Relaxed structures: HgTl4S2

Films of HgTl4S2 with (100) faces were cut to different thicknesses. Each has the bulk's composition, and bare surfaces. Indices refer to the conventional cell of the ordered crystal (P-1). The in-plane lattice was held at the bulk's, and all atoms relaxed.

HgTl4S2 (started in P-1), relaxed in PBEsol (doubtful: it relaxed to a cell whose proportions differ from the given one's by over 8%):
{"group": "C2/m", "cell": {"a": 16.454, "b": 4.001, "c": 6.981, "beta": 111.48}, "sites": [["Hg", "2a", 0, 0, 0], ["S", "4i", 0.2309, 0, 0.2299], ["Tl", "4i", 0.1333, 0.5, 0.3497], ["Tl", "4i", 0.1454, 0, 0.7898]]}

The (100) surface of HgTl4S2 (P-1), 3.9 Å film, relaxed in r2SCAN:
7
Lattice="7.1538 -0.0001 0 -3.0994 8.3395 0 0 0 15.8285" pbc="T T F"
Tl -1.332 3.82 6.414
Tl 2.542 6.602 6.49
S 0.23 5.736 7.7
Hg 0.008 1.057 7.914
S 3.84 4.716 8.128
Tl 1.528 3.851 9.338
Tl -1.752 6.632 9.414

The (100) surface of HgTl4S2 (P-1), 3.9 Å film, relaxed in PBEsol:
7
Lattice="6.9821 0.0043 0 -3.0198 7.9042 0 0 0 15.8285" pbc="T T F"
Tl -1.337 3.518 6.448
Tl 2.598 6.301 6.543
S 0.211 5.505 7.577
Hg 0.008 1.002 7.914
S 3.768 4.407 8.251
Tl 1.38 3.611 9.286
Tl -1.666 6.389 9.381

The (100) surface of HgTl4S2 (P-1), 3.9 Å film, relaxed in HSE06:
7
Lattice="7.1853 -0.0182 0 -3.1341 9.0187 0 0 0 15.8285" pbc="T T F"
Tl -1.397 4.188 6.451
Tl 2.408 7.102 6.51
S 0.224 6.024 7.765
Hg 0.005 1.142 7.914
S 3.837 5.26 8.064
Tl 1.654 4.182 9.319
Tl -1.727 7.114 9.377

The (100) surface of HgTl4S2 (P-1), 7.8 Å film, relaxed in r2SCAN:
14
Lattice="7.1538 -0.0001 0 -3.0994 8.3395 0 0 0 19.7065" pbc="T T F"
Tl 5.066 4.277 6.643
Tl 2.406 7.362 6.707
S 0.364 5.507 6.918
Hg 6.071 1.874 8.645
S 3.915 5.968 8.727
Tl -0.742 7.38 8.829
Tl 1.623 3.992 8.855
Tl 4.819 4.129 10.877
Tl 2.455 7.517 10.852
S 0.163 5.541 10.98
Hg 1.106 1.295 11.062
S 3.714 6.002 12.788
Tl 1.672 4.147 13
Tl -0.989 7.232 13.063

The (100) surface of HgTl4S2 (P-1), 7.8 Å film, relaxed in PBEsol:
14
Lattice="6.9821 0.0043 0 -3.0198 7.9042 0 0 0 19.7065" pbc="T T F"
Tl 5.027 3.912 6.487
Tl 2.665 6.764 6.69
S 0.272 5.471 6.965
Hg 5.754 1.59 8.516
Tl -1.109 7.148 8.735
S 3.772 5.117 8.794
Tl 1.228 3.838 8.981
Tl 2.759 7.075 10.726
S 0.215 5.797 10.913
Tl 5.096 3.766 10.972
Hg 1.253 1.419 11.191
S 3.715 5.443 12.741
Tl 1.322 4.149 13.016
Tl -1.04 7.002 13.22

The (100) surface of HgTl4S2 (P-1), 11.6 Å film, relaxed in r2SCAN:
21
Lattice="7.1538 -0.0001 0 -3.0994 8.3395 0 0 0 23.5846" pbc="T T F"
Tl 5.181 4.697 6.431
Tl 2.523 7.687 6.708
S 0.318 6.115 7.001
Hg 5.831 2.375 8.632
S 3.903 6.01 8.662
Tl 1.496 4.219 8.75
Tl -0.958 7.751 8.938
Tl 2.381 7.774 10.452
S 0.239 5.757 10.931
Tl 4.765 4.522 10.993
Hg 0.016 2.113 11.792
Tl -0.68 8.043 12.592
S 3.847 6.809 12.653
Tl 1.704 4.792 13.132
Tl 5.044 4.814 14.647
Tl 5.689 0.007 14.834
S 0.182 6.556 14.923
Hg 1.354 1.851 14.952
S 3.768 6.45 16.584
Tl 1.563 4.878 16.877
Tl -1.096 7.869 17.154

The (100) surface of HgTl4S2 (P-1), 11.6 Å film, relaxed in PBEsol:
21
Lattice="6.9821 0.0043 0 -3.0198 7.9042 0 0 0 23.5846" pbc="T T F"
Tl 5.056 4.372 6.561
Tl 2.49 7.444 6.81
S 0.287 5.895 7.053
Tl 1.447 3.956 8.727
S 3.794 5.727 8.736
Hg 5.748 2.222 8.753
Tl -0.945 7.457 9.04
Tl 2.266 7.423 10.477
S 0.227 5.398 10.941
Tl 4.6 4.212 11.011
Hg 0.016 2.003 11.792
S 3.768 6.517 12.644
Tl -0.605 7.703 12.574
Tl 1.729 4.492 13.108
Tl 4.94 4.458 14.545
Hg 1.267 1.789 14.831
S 0.201 6.188 14.848
Tl 5.568 0.055 14.858
S 3.709 6.02 16.531
Tl 1.506 4.471 16.775
Tl -1.061 7.543 17.024

The (100) surface of HgTl4S2 (P-1), 11.6 Å film, relaxed in HSE06:
21
Lattice="7.1853 -0.0182 0 -3.1341 9.0187 0 0 0 23.5846" pbc="T T F"
Tl 5.202 5.084 6.384
Tl 2.496 8.108 6.717
S 0.314 6.503 6.942
Hg 5.795 2.56 8.596
S 3.921 6.387 8.619
Tl 1.465 4.674 8.776
Tl -0.974 8.165 8.842
Tl 2.445 8.253 10.422
S 0.255 6.309 10.937
Tl 4.841 5 11.003
Hg 0.01 2.283 11.792
S 3.817 7.258 12.647
Tl -0.77 8.567 12.582
Tl 1.627 5.314 13.162
Tl 5.046 5.402 14.742
Tl 2.606 8.893 14.809
Hg 1.411 1.988 14.989
S 0.151 7.18 14.965
S 3.758 7.064 16.643
Tl 1.575 5.459 16.868
Tl -1.13 8.483 17.2

The (100) surface of HgTl4S2 (P-1), 15.5 Å film, relaxed in r2SCAN:
28
Lattice="7.1538 -0.0001 0 -3.0994 8.3395 0 0 0 27.4626" pbc="T T F"
Tl 5.076 4.65 6.358
Tl 2.464 7.576 6.698
S 0.236 6.033 6.945
Hg 5.632 2.347 8.561
Tl 1.376 4.155 8.747
S 3.829 5.872 8.666
Tl -1.054 7.663 8.864
Tl 2.333 7.713 10.377
S 0.178 5.768 10.916
Tl 4.725 4.495 11.056
Hg 0.1 2.161 11.5
Tl -0.743 8.125 12.423
S 3.812 6.831 12.614
Tl 1.619 4.781 13.213
Tl 5.574 0.501 14.25
S 0.281 6.791 14.849
Tl 4.836 5.497 15.04
Hg -0.061 3.122 15.963
Tl 2.468 0.787 16.406
S 3.915 7.854 16.546
Tl 1.76 5.91 17.086
Tl -2.006 5.96 18.598
Tl 5.817 1.127 18.715
S 0.265 7.75 18.797
Hg 1.56 2.935 18.902
S 3.858 7.589 20.518
Tl 1.629 6.047 20.764
Tl 2.117 0.633 21.104

The (100) surface of HgTl4S2 (P-1), 15.5 Å film, relaxed in PBEsol:
28
Lattice="6.9821 0.0043 0 -3.0198 7.9042 0 0 0 27.4626" pbc="T T F"
Tl 4.927 4.295 6.479
Tl 2.449 7.245 6.829
S 0.214 5.735 7.011
Hg 5.487 2.12 8.667
Tl 1.309 3.817 8.75
S 3.715 5.508 8.778
Tl -1.026 7.276 8.982
Tl 2.224 7.279 10.457
S 0.16 5.316 10.979
Tl 4.534 4.091 11.106
Hg 0.139 2.016 11.433
Tl -0.721 7.722 12.384
S 3.714 6.409 12.652
Tl 1.575 4.4 13.314
Tl 5.449 0.612 14.148
S 0.289 6.508 14.81
Tl 4.724 5.195 15.079
Hg -0.098 2.992 16.03
Tl 2.489 0.922 16.356
S 3.843 7.6 16.483
Tl 1.779 5.638 17.006
Tl -1.953 5.636 18.481
Tl 5.715 1.195 18.713
S 0.288 7.408 18.684
Hg 1.536 2.892 18.796
S 3.79 7.181 20.452
Tl 1.554 5.672 20.634
Tl 2.097 0.718 20.984

The (100) surface of HgTl4S2 (P-1), 15.5 Å film, relaxed in HSE06:
28
Lattice="7.1853 -0.0182 0 -3.1341 9.0187 0 0 0 27.4626" pbc="T T F"
Tl 5.137 5.11 6.313
Tl 2.473 8.081 6.636
S 0.257 6.524 6.861
Hg 5.669 2.614 8.535
S 3.872 6.371 8.587
Tl 1.383 4.715 8.744
Tl -1.037 8.194 8.743
Tl 2.437 8.3 10.325
S 0.224 6.423 10.862
Tl 4.84 5.077 11.005
Hg 0.093 2.389 11.618
Tl -0.774 8.696 12.417
S 3.83 7.374 12.6
Tl 1.609 5.383 13.148
Tl 5.602 0.307 14.315
S 0.247 7.335 14.863
Tl 4.851 6.012 15.045
Hg -0.067 3.319 15.845
Tl 2.371 0.613 16.458
S 3.853 8.286 16.6
Tl 1.64 6.409 17.138
Tl 5.828 0.975 18.718
Tl -2.072 6.533 18.72
Hg 1.542 3.075 18.927
S 0.205 8.337 18.876
S 3.82 8.184 20.601
Tl 1.604 6.628 20.826
Tl 2.074 0.579 21.149
